Relaxed structures: GdCd3

Films of GdCd3 with (0001) faces were cut to different thicknesses. Each has the bulk's composition, and bare surfaces. The in-plane lattice was held at the bulk's, and all atoms relaxed.

The (0001) surface of GdCd3 (P63/mmc), 4.9 Å film, spin-polarized, relaxed in PBEsol:
8
Lattice="6.5593 0 0 -3.2796 5.6805 0 0 0 15.4509" pbc="T T F"
Cd 0 1.736 6.291
Cd -1.776 4.812 6.291
Cd 1.776 4.812 6.291
Gd 3.28 1.893 6.824
Gd 0 3.787 8.627
Cd 1.504 0.868 9.16
Cd 5.056 0.868 9.16
Cd 3.28 3.944 9.16

The (0001) surface of GdCd3 (P63/mmc), 7.4 Å film, spin-polarized, relaxed in PBEsol:
12
Lattice="6.5593 0 0 -3.2796 5.6805 0 0 0 17.9017" pbc="T T F"
Gd 3.28 1.893 6.399
Cd 0 1.754 6.481
Cd -1.761 4.804 6.481
Cd 1.761 4.804 6.481
Cd 1.662 0.96 8.951
Cd 4.897 0.96 8.951
Gd 0 3.787 8.951
Cd 3.28 3.761 8.951
Cd 0 1.754 11.421
Cd -1.761 4.804 11.421
Cd 1.761 4.804 11.421
Gd 3.28 1.893 11.503
